Relaxed structures: SnGe4Se5

In SnGe4Se5, every Se atom was replaced by O, S or Te. Each began in the structure of SnGe4Se5, and the atoms and the lattice relaxed within its symmetry.

SnGe4Te5 (C2/m), unstable to distortion according to a learned potential, relaxed in r2SCAN (VASP):
{"group": "C2/m", "cell": {"a": 14.193, "b": 4.276, "c": 10.492, "beta": 119.53}, "sites": [["Ge", "4i", 0.1, 0.5, 0.4019], ["Ge", "4i", 0.1997, 0, 0.7959], ["Sn", "2a", 0, 0, 0], ["Te", "2c", 0, 0, 0.5], ["Te", "4i", 0.1068, 0.5, 0.8947], ["Te", "4i", 0.2032, 0, 0.3094]]}

SnGe4S5 (C2/m), held on the lattice of SnGe4Se5, relaxed in PBEsol (GPAW):
{"group": "C2/m", "cell": {"a": 13.224, "b": 3.983, "c": 9.781, "beta": 119.54}, "sites": [["Ge", "4i", 0.1102, 0.5, 0.4227], ["Ge", "4i", 0.1962, 0, 0.8033], ["S", "2c", 0, 0, 0.5], ["S", "4i", 0.1131, 0.5, 0.9056], ["S", "4i", 0.2061, 0, 0.3138], ["Sn", "2a", 0, 0, 0]]}
